Y5Cu4Al (P4/mmm)

The starting structure is a calculated one from the Alexandria database (agm003639953).

Method
Structure relaxed by r2SCAN in our DFT code. Also run on that structure: the hybrid HSE06 (our DFT code). Relaxed separately: PBEsol (our DFT code) and the machine-learned potential PET-OMat-S.

Computing times, on virtual CPUs of a shared AMD EPYC server
Method | k-points | One run
r2SCAN (our DFT code) | 9×9×2 | 77 s on 1 CPU
r2SCAN (VASP) | 9×9×2 | not given
PBEsol (our DFT code) | 9×9×2 | 45 s on 1 CPU
r2SCAN (our DFT code, second run) | 9×9×2 | 2 min on 1 CPU
HSE06 (our DFT code) | 9×9×2 | 94 s on 6 CPUs
PET-OMat-S | n/a | under 1 s on 1 CPU
One run is the wall time to compute the 10-atom cell from scratch, at fixed geometry with those k-points, plus any analysis of its bands, orbitals and charges, which differs between methods.

HSE06 tends to make a metal's bands too wide and its moments too large, so a GGA is often nearer to measurement. The density of states is a broadened average over interpolated bands, and can be 20% or more from the value at the Fermi level itself.

Structure
data_Y5Cu4Al
_symmetry_space_group_name_H-M 'P4/mmm'
_symmetry_Int_Tables_number 123
_cell_length_a 3.48
_cell_length_b 3.48
_cell_length_c 17.607
_cell_angle_alpha 90
_cell_angle_beta 90
_cell_angle_gamma 90
loop_
_atom_site_label
_atom_site_fract_x
_atom_site_fract_y
_atom_site_fract_z
Al1 0.5 0.5 0.5
Cu1 0.5 0.5 0.0968
Cu2 0.5 0.5 0.2947
Y1 0 0 0
Y2 0 0 0.1957
Y3 0 0 0.3909

Stability
At 0 K, PBEsol finds no imaginary vibration at the zone centre.

Properties
Property | Method and value
Formation energy (eV/atom) | r2SCAN gives −0.288, PBEsol gives −0.267, PET-OMat-S gives −0.285
Volume per atom (Å³) | r2SCAN gives 21.32, PBEsol gives 20.61, PET-OMat-S gives 21.45
Bulk modulus (GPa) | PBEsol gives 76, PET-OMat-S gives 67
Density of states at E_F (states/eV per atom) | r2SCAN gives 0.57, HSE06 gives 0.50, PBEsol gives 0.59
Shear modulus (GPa) | PBEsol gives 38, PET-OMat-S gives 32
Debye temperature from elasticity (K) | PBEsol gives 307, PET-OMat-S gives 286
Highest phonon at Γ (cm⁻¹) | PBEsol gives 246, PET-OMat-S gives 235

It has no band gap in r2SCAN. It has none in HSE06 either.